Cd4Fe6O13 (Fmm2)

The starting structure is that of Ca4Al6O13 (I-43m), with Al replaced by Fe, and Ca replaced by Cd.

VASP relaxed the atoms and the lattice in PBE+U, with PBE PAW potentials (O, Fe_pv, Cd), a 520 eV cutoff, Gaussian smearing of 0.05 eV, U = 5.3 eV on Fe d and 4×4×4 k-points along the computed cell's own vectors. r2SCAN was run once at that geometry, with no U, from the same starting spins. The spins are collinear and spin–orbit coupling is left out, so no moment has an orbital part. An atom's moment is the part within a sphere round it, so the atoms' moments needn't add up to the cell's. In a test, such moments on V to Ni lay typically 0.2 to 0.4 μB from measured ordered moments. In a test, a search of spin orders like the one below ended with antiparallel spins for three in four known antiferromagnets, and with parallel ones for seven in eight ferromagnets.

Computing times, on virtual CPUs of a shared Intel Xeon server
Method | k-points | Work | Runs | Total CPU time
PBE+U (VASP) | 4×4×4 | 1 cell of 23 atoms, relaxed | 6 | 4.2 h
r2SCAN (VASP) | 4×4×4 | 1 cell of 23 atoms, fixed geometry | 1 | 2.7 h
A total includes any relaxation, mostly from another method's geometry, and further runs for band edges, spin states, other properties or references, whose cells and meshes can differ.

The relaxed crystal lies within 0.1 Å of the higher symmetry I-43m. In a test of crystals so near a higher symmetry, about one in twenty had stopped over 1 meV per atom short of its minimum. The PBE+U formation energy is against the pure elements, each relaxed by the same method but with no U on Fe. It includes the fitted corrections of Wang et al. (2021) that the Materials Project uses: −0.687 eV for each O and −2.256 eV for each Fe. In a test on known compounds, such values lay typically 0.05 eV per atom from measured enthalpies, and over 0.18 in one case of ten. It doesn't show whether the crystal is stable against other compounds.

The crystal is orthorhombic (Fmm2). Its 23-atom cell in JSON:
{"lattice_angstrom": [[-4.5327, 4.5327, 4.5244], [4.5327, -4.5327, 4.5244], [4.5421, 4.5421, -4.5244]], "species": ["O", "O", "O", "O", "O", "O", "O", "O", "O", "O", "O", "O", "O", "Fe", "Fe", "Fe", "Fe", "Fe", "Fe", "Cd", "Cd", "Cd", "Cd"], "fractional": [[0.0006, 0.0006, 0.0], [0.521, 0.2625, 0.5213], [0.7376, 0.2574, 0.2576], [0.2584, 0.2584, 0.737], [0.7395, 0.4802, 0.0], [0.9998, 0.48, 0.7424], [0.9996, 0.7411, 0.4787], [0.2625, 0.521, 0.5213], [0.5214, 0.5214, 0.263], [0.4802, 0.7395, 0.0], [0.2574, 0.7376, 0.2576], [0.48, 0.9998, 0.7424], [0.7411, 0.9996, 0.4787], [0.7494, 0.2494, 0.5], [0.75, 0.5012, 0.2499], [0.2513, 0.5001, 0.7501], [0.5012, 0.75, 0.2499], [0.5001, 0.2513, 0.7501], [0.2494, 0.7494, 0.5], [0.001, 0.7102, 0.0], [0.7102, 0.001, 0.0], [0.9995, 0.9995, 0.7106], [0.2888, 0.2888, 0.2894]]}

Spin moments in μB, in the same order of atoms:
PBE+U: 0.00 0.00 0.22 0.00 0.00 0.22 0.00 0.00 0.00 0.00 −0.22 −0.22 0.00 4.21 4.18 4.18 −4.18 −4.18 −4.21 0.00 0.00 0.00 0.00
r2SCAN: 0.00 0.00 0.30 0.00 0.00 0.30 0.00 0.00 0.00 0.00 −0.30 −0.30 0.00 3.97 3.92 3.92 −3.92 −3.92 −3.97 0.00 0.00 0.00 0.00

Property | Method and value
Net spin moment of the 23-atom cell | PBE+U gives 0.00 μB, r2SCAN gives 0.00 μB
Formation energy | PBE+U gives −1.521 eV/atom
Volume | PBE+U gives 16.20 Å³ per atom

In PBE+U the state given has antiparallel spins that cancel, and a gap at the computed k-points. Its spins started with sizes of 5 μB on Fe. The crystal was first relaxed from a start with parallel spins, and two other patterns of signs were then tried at that geometry. The lower lay 146 meV per atom of Fe below the first state, so it was relaxed in its turn and is the one given. The first had parallel spins, with a net moment of 30.00 μB for this cell. An order that wasn't tried may lie lower. The relaxation kept the symmetry of the atoms and their starting spins. Any distortions of under 0.02 Å were then averaged out. The crystal started in the space group I-43m and ended in Fmm2. That change may belong to this one state at 0 K, and need not be seen in a sample.